Relaxed structures: Co2MnGa

Superlattices of Co2MnGa and Co2MnSi were built with (001) interfaces. Each has n planes of Ga and then n of Si, and n was varied. Each stands free: its atoms and lattice relaxed, so the two kinds of layer share one in-plane lattice. The two pure crystals are given unstrained, in the same structure.

Co4Mn2GaSi (P4/mmm), 1 + 1 superlattice, spin-polarized, relaxed in LDA (CP2K):
{"group": "P4/mmm", "cell": {"a": 3.913, "c": 5.568}, "sites": [["Co", "4i", 0, 0.5, 0.2403], ["Ga", "1d", 0.5, 0.5, 0.5], ["Mn", "1b", 0, 0, 0.5], ["Mn", "1c", 0.5, 0.5, 0], ["Si", "1a", 0, 0, 0]]}
